Orthorhombic Co3NiAu2Cu2N2 from first principles

Co3NiAu2Cu2N2 was modelled from Mn2AuCuN (P4/mmm) by replacing Mn by Ni, then replacing 75% of the Ni by Co in an ordered pattern.

Method
The geometry is from r2SCAN (VASP, 520 eV cutoff) under symmetry constraints. Single-point runs followed with TASK (VASP). Values from PBEsol (VASP) and the machine-learned potential SevenNet-0 follow a separate relaxation.

Computing times, on virtual CPUs of a shared Intel Xeon server
Method | k-points | One run
r2SCAN (VASP) | 7×7×7 | not given
PBEsol (VASP) | 7×7×7 | not given
TASK (VASP) | 7×7×7 | not given
SevenNet-0 | n/a | under 1 s on 1 CPU
PBEsol+DMFT (w2dynamics) | 8×8×8 | 27 min on 16 CPUs
One run is the wall time to compute the 10-atom cell from scratch, at fixed geometry with those k-points, plus any analysis of its bands, orbitals and charges, which differs between methods. DMFT's k-points and times are for primitive cells, which can have fewer atoms, and one run covers its bands and all the iterations of its loop.

r2SCAN tends to overstate a metal's moments. TASK is a meta-GGA for band gaps, whose exchange depends strongly on the kinetic energy density, with LDA correlation. The density of states is a broadened average over interpolated bands, and can be 20% or more from the value at the Fermi level itself. Bulk Co3NiAu2Cu2N2 was computed with parallel spins. At its relaxed geometry under PBEsol, one antiparallel start ends about 55 meV per magnetic atom higher, and no other order was tried. That test may not hold for r2SCAN, which finds much larger moments.

Structure
Orthorhombic, Fmmm (No. 69), with a = 7.544 Å, b = 7.548 Å, c = 8.053 Å
N 8h (0, 0.250, 0)
Co 8e (1/4, 1/4, 0), 4b (0, 0, 1/2)
Ni 4a (0, 0, 0)
Cu 8c (0, 1/4, 1/4)
Au 8d (1/4, 0, 1/4)

Properties
Formation energy (eV/atom): r2SCAN gives 0.008, PBEsol gives −0.013, SevenNet-0 gives 0.124
Spin moment per atom (μB): r2SCAN gives 0.49, PBEsol gives 0.35, TASK gives 0.52
Volume per atom (Å³): r2SCAN gives 11.46, PBEsol gives 11.03, SevenNet-0 gives 11.63
Bulk modulus (GPa): SevenNet-0 gives 134
Density of states within 0.4 eV of E_F (states/eV per atom): r2SCAN gives 0.36, PBEsol gives 0.79, TASK gives 0.47

It has no band gap in r2SCAN. Dynamical mean-field theory (PBEsol+DMFT in w2dynamics; U = 8.1 eV and J = 0.88 eV on Co d; U = 8.9 eV and J = 0.93 eV on Ni d; a static U of 6 eV on N p) describes the paramagnet at 600 K. Such results depend on U and J, and some true Mott insulators stay metals. The paramagnet is a metal whose quasiparticles are damped, so its mass enhancement is rough. It has a mass enhancement of 3.8 and unscreened d moments of up to 1.1 μB.

Stability
At 0 K, SevenNet-0 finds no imaginary vibration in a supercell of 80 atoms.